Relaxed structures: Li2AgAlN2

Hydrostatic pressure was applied to Li2AgAlN2. The atoms and the lattice relaxed at each pressure.

Li2AgAlN2 (Pmn21), at 3 GPa, relaxed in PBE (VASP):
{"group": "Pmn2_1", "cell": {"a": 3.191, "b": 8.177, "c": 4.796}, "sites": [["Ag", "2a", 0, 0.0441, 0.4819], ["Al", "2a", 0, 0.6166, 0.0128], ["Li", "2a", 0, 0.2006, 0.9677], ["Li", "2a", 0, 0.6181, 0.5186], ["N", "2a", 0, 0.4214, 0.2751], ["N", "2a", 0, 0.7956, 0.2439]]}

Li2AgAlN2 (Pmn21), at 6 GPa, relaxed in PBE (VASP):
{"group": "Pmn2_1", "cell": {"a": 3.166, "b": 8.1, "c": 4.757}, "sites": [["Ag", "2a", 0, 0.0439, 0.4828], ["Al", "2a", 0, 0.6177, 0.0105], ["Li", "2a", 0, 0.2014, 0.9735], ["Li", "2a", 0, 0.6173, 0.516], ["N", "2a", 0, 0.4202, 0.2718], ["N", "2a", 0, 0.796, 0.2454]]}

Li2AgAlN2 (Pmn21), at 12 GPa, relaxed in PBE (VASP):
{"group": "Pmn2_1", "cell": {"a": 3.122, "b": 7.975, "c": 4.694}, "sites": [["Ag", "2a", 0, 0.0443, 0.4834], ["Al", "2a", 0, 0.619, 0.0076], ["Li", "2a", 0, 0.2021, 0.9813], ["Li", "2a", 0, 0.6164, 0.5126], ["N", "2a", 0, 0.4185, 0.2674], ["N", "2a", 0, 0.7966, 0.2478]]}
